Relaxed structures: K4Sb2O5

A uniaxial stress strained K4Sb2O5 along [001]. Positive strain is tensile. Indices refer to the conventional cell of the ordered crystal (Amm2). The atoms and the rest of the lattice relaxed, so that the only stress is the imposed one.

K4Sb2O5 (Amm2), unstable to distortion according to a learned potential, relaxed in PBE (VASP):
{"group": "Amm2", "cell": {"a": 6.484, "b": 3.881, "c": 18.931}, "sites": [["K", "2a", 0, 0, 0.0961], ["K", "2a", 0, 0, 0.765], ["K", "2b", 0.5, 0, 0.2404], ["K", "2b", 0.5, 0, 0.9018], ["O", "2b", 0.5, 0, 0.0477], ["O", "4c", 0.2282, 0, 0.3464], ["O", "4c", 0.2701, 0, 0.6536], ["Sb", "2a", 0, 0, 0.4144], ["Sb", "2b", 0.5, 0, 0.5888]]}

K4Sb2O5 (Amm2), -1.2% uniaxial strain along [001], relaxed in PBE (VASP):
{"group": "Amm2", "cell": {"a": 6.493, "b": 3.893, "c": 18.702}, "sites": [["K", "2a", 0, 0, 0.096], ["K", "2a", 0, 0, 0.7653], ["K", "2b", 0.5, 0, 0.2401], ["K", "2b", 0.5, 0, 0.9011], ["O", "2b", 0.5, 0, 0.0472], ["O", "4c", 0.2277, 0, 0.3469], ["O", "4c", 0.2704, 0, 0.6535], ["Sb", "2a", 0, 0, 0.4158], ["Sb", "2b", 0.5, 0, 0.588]]}

K4Sb2O5 (Amm2), -2.4% uniaxial strain along [001], relaxed in PBE (VASP):
{"group": "Amm2", "cell": {"a": 6.5, "b": 3.907, "c": 18.474}, "sites": [["K", "2a", 0, 0, 0.0961], ["K", "2a", 0, 0, 0.7655], ["K", "2b", 0.5, 0, 0.2397], ["K", "2b", 0.5, 0, 0.9004], ["O", "2b", 0.5, 0, 0.0467], ["O", "4c", 0.2273, 0, 0.3474], ["O", "4c", 0.2706, 0, 0.6534], ["Sb", "2a", 0, 0, 0.4171], ["Sb", "2b", 0.5, 0, 0.5871]]}

K4Sb2O5 (Amm2), -3.6% uniaxial strain along [001], relaxed in PBE (VASP):
{"group": "Amm2", "cell": {"a": 6.511, "b": 3.92, "c": 18.247}, "sites": [["K", "2a", 0, 0, 0.0965], ["K", "2a", 0, 0, 0.7657], ["K", "2b", 0.5, 0, 0.2394], ["K", "2b", 0.5, 0, 0.8995], ["O", "2b", 0.5, 0, 0.0463], ["O", "4c", 0.2268, 0, 0.3477], ["O", "4c", 0.271, 0, 0.6534], ["Sb", "2a", 0, 0, 0.4183], ["Sb", "2b", 0.5, 0, 0.5863]]}

K4Sb2O5 (Amm2), -3.6% uniaxial strain along [001], other dimensions held, relaxed in PBE (VASP):
{"group": "Amm2", "cell": {"a": 6.484, "b": 3.881, "c": 18.247}, "sites": [["K", "2a", 0, 0, 0.2341], ["K", "2a", 0, 0, 0.9038], ["K", "2b", 0.5, 0, 0.1007], ["K", "2b", 0.5, 0, 0.7602], ["O", "2b", 0.5, 0, 0.9547], ["O", "4c", 0.2272, 0, 0.6521], ["O", "4c", 0.2705, 0, 0.3465], ["Sb", "2a", 0, 0, 0.5813], ["Sb", "2b", 0.5, 0, 0.4137]]}
